Monoclinic Ba3Al2GeSi from first principles

Ba3Al2GeSi was built from Ba3Al2GeSi (Imm2) by rearranging the Si and Ge atoms into a pattern of space group C2/m.

How was it computed?
VASP relaxed the cell in r2SCAN, with PBE PAW potentials (Al, Si, Ge_d, Ba_sv_GW), a 520 eV cutoff, Gaussian smearing of 0.1 eV. A copy was also relaxed with PBEsol (GPAW), the machine-learned potential PET-OMat-S and optPBE-vdW (VASP).

Computing times, on virtual CPUs of a shared Intel Xeon server
Method | k-points | One run
r2SCAN (VASP) | 5×5×5 | not given
r2SCAN (GPAW) | 5×5×5 | 5.3 min on 8 CPUs
PBEsol (GPAW) | 5×5×5 | 3 min on 4 CPUs
optPBE-vdW (VASP) | 5×5×5 | not given
PET-OMat-S | n/a | under 1 s on 1 CPU
One run is the wall time to compute the 14-atom cell from scratch, at fixed geometry with those k-points, plus any analysis of its bands, orbitals and charges, which differs between methods.

optPBE-vdW is a nonlocal van der Waals functional whose exchange was fitted to molecular dimers. The density of states is a broadened average over interpolated bands, and can be 20% or more from the value at the Fermi level itself. The k-mesh alone can make changes of about 3% in the density of states, so its trend here is hardly resolved.

Where are the atoms?
data_Ba3Al2GeSi
_symmetry_space_group_name_H-M 'C2/m'
_symmetry_Int_Tables_number 12
_cell_length_a 6.725
_cell_length_b 19.991
_cell_length_c 6.725
_cell_angle_alpha 90
_cell_angle_beta 99.98
_cell_angle_gamma 90
loop_
_atom_site_label
_atom_site_fract_x
_atom_site_fract_y
_atom_site_fract_z
Al1 0.2477 0.0649 0.2473
Si1 0 0.1332 0
Ge1 0 0.3654 0.5
Ba1 0 0.3155 0
Ba2 0 0.1841 0.5
Ba3 0.2513 0 0.7486

What is known of its stability?
At 0 K, PET-OMat-S finds no imaginary vibration in a supercell of 56 atoms.

What does the calculation predict?
Method | Formation energy (eV/atom) | Volume per atom (Å³) | Bulk modulus (GPa) | Density of states within 0.4 eV of E_F (states/eV per atom)
r2SCAN | −0.525 | 31.80 | n/a | 0.42
PBEsol | −0.438 | 30.74 | n/a | 0.53
PET-OMat-S | −0.412 | 32.11 | 33 | n/a
optPBE-vdW | −0.509 | 31.97 | n/a | 0.49

It has no band gap in r2SCAN, and the states at the Fermi level are mainly Ba d and Al p.